Computed properties of Zr2SnSiO8 (Imm2)

Zr2SnSiO8 was derived from GeSiO4 (I41md; itself made from SiO2 by substitution) by replacing 50% of the Si by Sn in an ordered pattern, then replacing Ge by Zr.

The geometry is from r2SCAN (VASP, 520 eV cutoff) under symmetry constraints. Values from PBEsol (GPAW) and the machine-learned potential SevenNet-0+D3(BJ) follow a separate relaxation.

Computing times, on virtual CPUs of a shared Intel Xeon server
Method | k-points | One run
r2SCAN (VASP) | 6×6×6 | not given
r2SCAN (GPAW) | 6×6×6 | 4.4 min on 8 CPUs
PBEsol (GPAW) | 6×6×6 | 3.3 min on 4 CPUs
SCAN (GPAW) | 6×6×6 | 4.9 min on 8 CPUs
SevenNet-0+D3(BJ) | n/a | under 1 s on 1 CPU
One run is the wall time to compute the 12-atom cell from scratch, at fixed geometry with those k-points, plus any analysis of its bands, orbitals and charges, which differs between methods.

A machine-learned potential finds that this structure, once disturbed, distorts and gains at least 10 meV per atom.

data_Zr2SnSiO8
_symmetry_space_group_name_H-M 'Imm2'
_symmetry_Int_Tables_number 44
_cell_length_a 6.562
_cell_length_b 6.676
_cell_length_c 6.236
_cell_angle_alpha 90
_cell_angle_beta 90
_cell_angle_gamma 90
loop_
_atom_site_label
_atom_site_fract_x
_atom_site_fract_y
_atom_site_fract_z
O1 0.1814 0 0.5334
O2 0 0.301 0.2469
O3 0.1832 0 0.9627
O4 0 0.2904 0.7537
Sn1 0 0.5 0.0027
Si1 0 0 0.7535
Zr1 0 0 0.2491
Zr2 0.5 0 0.001

Property | r2SCAN | PBEsol | SevenNet-0+D3(BJ)
Band gap (eV) | 3.10 | 2.48 | n/a
Formation energy (eV/atom) | −2.941 | −2.744 | −2.715
Volume per atom (Å³) | 11.38 | 11.31 | 11.57
Bulk modulus (GPa) | n/a | n/a | 201
Harmonic-mean electron mass (m_e) | 0.572 | 0.459 | n/a
Harmonic-mean hole mass (m_e) | 1.73 | 1.71 | n/a

In r2SCAN the gap is direct; the valence edge is mainly O p.

At 0 K, SevenNet-0+D3(BJ) finds no imaginary vibration at the zone centre.